Computed properties of RuRhAl2 (P4/mmm)

The starting structure is that of RuAl (Pm-3m), with 1/2 of the Ru replaced by Rh in one ordered arrangement.

How was it computed?
The geometry is from PBE (Quantum ESPRESSO, 45 Ry cutoff) under symmetry constraints. Values from the machine-learned potential SevenNet-0 follow a separate relaxation.

Computing times, on virtual CPUs of a shared server
Method | k-points | One run
PBE (Quantum ESPRESSO) | 13×13×3 | 2.2 min on 4 CPUs
SevenNet-0 | n/a | under 1 s on 1 CPU
One run is the wall time to compute the 8-atom cell from scratch, at fixed geometry with those k-points, plus any analysis of its bands, orbitals and charges, which differs between methods.

The density of states is a broadened average over interpolated bands, and can be 20% or more from the value at the Fermi level itself.

Where are the atoms?
The crystal is tetragonal (P4/mmm). Its primitive cell in POSCAR format:
RuRhAl2
1.0
3.0016 0 0
0 3.0016 0
0 0 12.0136
Al Ru Rh
4 2 2
Direct
0 0 0
0 0 0.2543
0 0 0.5
0 0 0.7457
0.5 0.5 0.3747
0.5 0.5 0.6253
0.5 0.5 0.1239
0.5 0.5 0.8761

What does the calculation predict?
Formation energy (eV/atom): PBE gives −0.879, SevenNet-0 gives −0.930
Volume per atom (Å³): PBE gives 13.53, SevenNet-0 gives 13.58
Bulk modulus (GPa): SevenNet-0 gives 189
Density of states at E_F (states/eV per atom): PBE gives 0.46
Shear modulus (GPa): SevenNet-0 gives 58
Highest phonon at Γ (cm⁻¹): PBE gives 382, SevenNet-0 gives 372

It has no band gap in PBE, and the states at the Fermi level are mainly Ru d.

What is known of its stability?
At 0 K, PBE finds no imaginary vibration at the zone centre, though SevenNet-0 finds it unstable, with imaginary vibration in a supercell of 32 atoms (down to 47i cm⁻¹).